Relaxed structures: MgZnSe2

One point defect at a time was put into MgZnSe2: Zn-on-Mg antisite (site 2 of 3); Zn vacancy (site 1 of 3); Zn vacancy (site 2 of 3). The perfect cell has 36 atoms. Its lattice was held, and the atoms relaxed.

A neutral Zn-on-Mg antisite (site 2 of 3) in MgZnSe2 (P3m1), 36-atom cell, relaxed in PBEsol (VASP):
{"group": "P31m", "cell": {"a": 7.069, "c": 20.151}, "sites": [["Mg", "2b", "1/3", "2/3", 0.3386], ["Mg", "3c", 0, 0.3308, 0.1662], ["Mg", "3c", 0, 0.334, 0.8312], ["Se", "1a", 0, 0, 0.461], ["Se", "1a", 0, 0, 0.7856], ["Se", "2b", "1/3", "2/3", 0.466], ["Se", "2b", "1/3", "2/3", 0.7846], ["Se", "3c", 0, 0.3226, 0.2943], ["Se", "3c", 0, 0.3331, 0.9596], ["Se", "3c", 0, 0.6648, 0.1203], ["Se", "3c", 0, 0.668, 0.6251], ["Zn", "1a", 0, 0, 0.3382], ["Zn", "1a", 0, 0, 0.6643], ["Zn", "2b", "1/3", "2/3", 0.6629], ["Zn", "3c", 0, 0.6662, 0.9989], ["Zn", "3c", 0, 0.669, 0.5033]]}

A neutral Zn vacancy (site 1 of 3) in MgZnSe2 (P3m1), 36-atom cell, spin-polarized, relaxed in PBEsol (VASP):
{"group": "P31m", "cell": {"a": 7.069, "c": 20.151}, "sites": [["Mg", "1a", 0, 0, 0.3402], ["Mg", "2b", "1/3", "2/3", 0.3397], ["Mg", "3c", 0, 0.3187, 0.8276], ["Mg", "3c", 0, 0.3331, 0.1641], ["Se", "1a", 0, 0, 0.4686], ["Se", "1a", 0, 0, 0.7712], ["Se", "2b", "1/3", "2/3", 0.4685], ["Se", "2b", "1/3", "2/3", 0.7867], ["Se", "3c", 0, 0.3324, 0.9571], ["Se", "3c", 0, 0.3331, 0.2924], ["Se", "3c", 0, 0.6663, 0.1179], ["Se", "3c", 0, 0.6665, 0.6298], ["Zn", "2b", "1/3", "2/3", 0.6654], ["Zn", "3c", 0, 0.6663, 0.5098], ["Zn", "3c", 0, 0.6668, 0.9961]]}
